Computed properties of Ta6MoCo5 (Immm)

This crystal was modelled from Ti6MoCo5 (Immm) by replacing Ti by Ta.

The geometry is from r2SCAN (VASP, 450 eV cutoff) under symmetry constraints. Values from PBEsol (VASP) and the machine-learned potential SevenNet-0 follow a separate relaxation.

Computing times, on virtual CPUs of a shared Intel Xeon server
Method | k-points | One run
r2SCAN (VASP) | 7×7×7 | not given
r2SCAN (GPAW) | 7×7×7 | 48 min on 8 CPUs
PBEsol (VASP) | 7×7×7 | not given
mBEEF (VASP) | 7×7×7 | not given
SevenNet-0 | n/a | under 1 s on 1 CPU
PBEsol+DMFT (w2dynamics) | 8×8×8 | not given
One run is the wall time to compute the 12-atom cell from scratch, at fixed geometry with those k-points, plus any analysis of its bands, orbitals and charges, which differs between methods. DMFT's k-points and times are for primitive cells, which can have fewer atoms, and one run covers its bands and all the iterations of its loop.

r2SCAN tends to overstate a metal's moments. The density of states is a broadened average over interpolated bands, and can be 20% or more from the value at the Fermi level itself. Bulk Ta6MoCo5 was computed with parallel spins. At its relaxed geometry under PBEsol, one antiparallel start ends about 25 meV per magnetic atom lower, so the moment, gap and stability given are not the ground state's. That test may not hold for r2SCAN, which finds much larger moments.

The crystal is orthorhombic (Immm). Its primitive cell in POSCAR format:
Ta6MoCo5
1.0
-4.3891 0 0
0 6.1975 0
2.1946 -3.0988 -6.5729
Ta Co Mo
6 5 1
Direct
0 0.2539 0
0 0.7461 0
0.6679 0.9166 0.3358
0.3321 0.0834 0.6642
0.6679 0.4192 0.3358
0.3321 0.5808 0.6642
0.5 0.5 0
0.8323 0.8323 0.6646
0.1677 0.1677 0.3354
0.1666 0.6666 0.3333
0.8334 0.3334 0.6667
0.5 0 0

At 0 K, SevenNet-0 finds it unstable, with imaginary vibration at the zone centre (down to 125i cm⁻¹).

Property | Method and value
Formation energy (eV/atom) | r2SCAN gives −0.193, PBEsol gives −0.109, SevenNet-0 gives −0.152
Spin moment per atom (μB) | r2SCAN gives 0.71, PBEsol gives 0.61
Volume per atom (Å³) | r2SCAN gives 14.90, PBEsol gives 14.41, SevenNet-0 gives 14.95
Density of states within 0.4 eV of E_F (states/eV per atom) | r2SCAN gives 0.48, PBEsol gives 0.98

It has no band gap in r2SCAN, and the states at the Fermi level are mainly Ta d and Co d. Dynamical mean-field theory (PBEsol+DMFT in w2dynamics; U = 7.3 eV and J = 0.88 eV on Co d; U = 3.2 eV and J = 0.53 eV on Mo d) describes the paramagnet at 600 K. Such results depend on U and J. The paramagnet is a metal whose quasiparticles are damped, so its mass enhancement is rough. It has a mass enhancement of 2.2 and unscreened d moments of up to 0.9 μB.